Mg2Pd3As2 (C2/m)

The starting structure is a calculated one from the Alexandria database (agm003311335).

Method
Structure relaxed by r2SCAN in our DFT code. Relaxed separately: PBEsol (our DFT code) and the machine-learned potential MACE-MPA-0.

Computing times, on virtual CPUs of a shared AMD EPYC server
Method | k-points | One run
r2SCAN (our DFT code) | 10×10×6 | 1.9 min on 1 CPU
r2SCAN (VASP) | 10×10×6 | not given
PBEsol (our DFT code) | 10×10×6 | 74 s on 1 CPU
mTASK (VASP) | 10×10×6 | not given
r2SCAN (VASP, second run) | 10×10×6 | not given
HSE06 (our DFT code) | 10×10×6 | 90 s on 12 CPUs
MACE-MPA-0 | n/a | under 1 s on 1 CPU
One run is the wall time to compute the 7-atom cell from scratch, at fixed geometry with those k-points, plus any analysis of its bands, orbitals and charges, which differs between methods.

The density of states is a broadened average over interpolated bands, and can be 20% or more from the value at the Fermi level itself.

Properties
Property | Method and value
Formation energy (eV/atom) | r2SCAN gives −0.564, PBEsol gives −0.551, MACE-MPA-0 gives −0.553
Volume per atom (Å³) | r2SCAN gives 16.94, PBEsol gives 16.62, MACE-MPA-0 gives 16.95
Bulk modulus (GPa) | PBEsol gives 102, MACE-MPA-0 gives 84
Density of states at E_F (states/eV per atom) | r2SCAN gives 0.36, PBEsol gives 0.37
Shear modulus (GPa) | PBEsol gives 31, MACE-MPA-0 gives 24
Debye temperature from elasticity (K) | PBEsol gives 270, MACE-MPA-0 gives 237
Highest phonon at Γ (cm⁻¹) | PBEsol gives 272, MACE-MPA-0 gives 228

It has no band gap in r2SCAN, and the states at the Fermi level are mainly As p and Pd d. It has none in HSE06 either.

Stability
At 0 K, PBEsol finds no imaginary vibration at the zone centre.

Structure
The crystal is monoclinic (C2/m). Its primitive cell in POSCAR format:
Mg2Pd3As2
1.0
5.1604 -1.8669 -0.037
5.1604 1.8669 -0.037
-2.5017 0 6.1723
Mg As Pd
2 2 3
Direct
0.4034 0.4034 0.2555
0.5966 0.5966 0.7445
0.3302 0.3302 0.8029
0.6698 0.6698 0.1971
0 0 0
0.1267 0.1267 0.4516
0.8733 0.8733 0.5484